Relaxed structures: SbSeCl

The Cl and Se atoms of SbSeCl were arranged in different patterns on the sites that they share. All patterns used one cell of 12 atoms with 8 of these sites, and the atoms and the lattice relaxed.

SbSeCl (P21/m), relaxed in rVV10:
{"group": "P2_1/m", "cell": {"a": 6.05, "b": 4.072, "c": 7.05, "beta": 90.3}, "sites": [["Cl", "2e", 0.2802, 0.75, 0.5965], ["Sb", "2e", 0.0037, 0.75, 0.235], ["Se", "2e", 0.2704, 0.25, 0.0796]]}

SbSeCl (Pm), relaxed in rVV10:
{"group": "Pm", "cell": {"a": 6.013, "b": 4.061, "c": 7.375, "beta": 90.24}, "sites": [["Cl", "1a", 0.2634, 0, 0.414], ["Cl", "1a", 0.7447, 0, 0.0751], ["Sb", "1a", 0.9713, 0, 0.7349], ["Sb", "1b", 0.0308, 0.5, 0.2151], ["Se", "1b", 0.2817, 0.5, 0.9476], ["Se", "1b", 0.7081, 0.5, 0.6132]]}

SbSeCl (C2), relaxed in rVV10:
{"group": "C2", "cell": {"a": 12.067, "b": 8.27, "c": 9.273, "beta": 130.36}, "sites": [["Cl", "4c", 0.0307, 0.5027, 0.8277], ["Cl", "4c", 0.2229, 0.2492, 0.6748], ["Sb", "2b", 0, 0.5218, 0.5], ["Sb", "2b", 0, 0.9891, 0.5], ["Sb", "4c", 0.2299, 0.2291, 0.9917], ["Se", "4c", 0.0259, 0.017, 0.8364], ["Se", "4c", 0.2159, 0.7466, 0.6574]]}

SbSeCl (Cm), relaxed in rVV10:
{"group": "Cm", "cell": {"a": 12.088, "b": 8.132, "c": 9.256, "beta": 130.6}, "sites": [["Cl", "2a", 0.0297, 0, 0.0902], ["Cl", "2a", 0.4759, 0, 0.4198], ["Cl", "4b", 0.2212, 0.25, 0.9106], ["Sb", "2a", 0.4919, 0.5, 0.7358], ["Sb", "2a", 0.4937, 0, 0.7497], ["Sb", "4b", 0.2515, 0.2609, 0.2573], ["Se", "2a", 0.0324, 0.5, 0.0864], ["Se", "2a", 0.4698, 0.5, 0.4184], ["Se", "4b", 0.2806, 0.2505, 0.5819]]}
